Orthorhombic AuInPd2 from first principles

AuInPd2 was modelled from AuInSn2 (Pm; itself made from In by substitution) by replacing Sn by Pd.

PBEsol: plane-wave DFT (our DFT code), gave the structure
HSE06: hybrid DFT (our DFT code), relaxed for itself

Computing times, on virtual CPUs of a shared AMD EPYC server
Method | k-points | One run
PBEsol (our DFT code) | 10×10×4 | 37 s on 1 CPU
r2SCAN (VASP) | 10×10×4 | not given
HSE06 (our DFT code) | 9×9×4 | 81 s on 2 CPUs
One run is the wall time to compute the 4-atom cell from scratch, at fixed geometry with those k-points, plus any analysis of its bands, orbitals and charges, which differs between methods.

The cell's proportions changed by 67% as it relaxed. The plasma energy is the unscreened one, from the bands' slopes on the Fermi surface, which was sampled on a fine grid of its own, and not on the k-mesh. It is not the plasmon's energy, which is shifted by transitions between bands. Among metals that have been measured, Drude fits to optical data mostly come within 10% of such values for simple and noble metals. They are up to about 40% lower for transition metals and their compounds, and lower still for strongly correlated ones. The mean over directions is a root mean square. Spin-orbit coupling can matter with Au: in tests on metals with 5d elements, it lowered the plasma energy by 5% typically and 17% at most. The product ρλ of resistivity and mean free path follows from the Fermi surface alone, which was sampled on a fine grid of its own, and not on the k-mesh. It assumes one mean free path λ for all electrons, and gives neither ρ nor λ by itself. The smaller it is, the less resistivity a thin film's or wire's surfaces add. As a guide to real films it is rough: among metals that have been measured, fits to resistivity against thickness match it for some, and are larger for most, at times tenfold. The mean over directions is a harmonic one. Spin-orbit coupling can matter with Au: in tests on W and Pt, it raised ρλ by 10 to 25%. HSE06 tends to make a metal's bands too wide and its moments too large, so a GGA is often nearer to measurement.

The crystal is orthorhombic (Pmm2). Its primitive cell in POSCAR format:
AuInPd2
1.0
3.9162 0 0.0759
0 2.9944 0
-0.1087 0 5.61
In Pd Au
1 2 1
Direct
0 0 0.0148
0 0 0.5053
0.5 0.5 0.2435
0.5 0.5 0.7364

Property | PBEsol | HSE06
Formation energy (eV/atom) | −0.301 | −0.419
Volume per atom (Å³) | 16.45 | 16.96
Drude plasma energy (mean over directions), in eV | 6.04 | n/a
Resistivity times mean free path, ρλ (mean over directions), in 10⁻¹⁶ Ω m² | 11.37 | n/a

It has no band gap in PBEsol. It has none in HSE06 either.

At 0 K, PBEsol finds no imaginary vibration in a supercell of 96 atoms.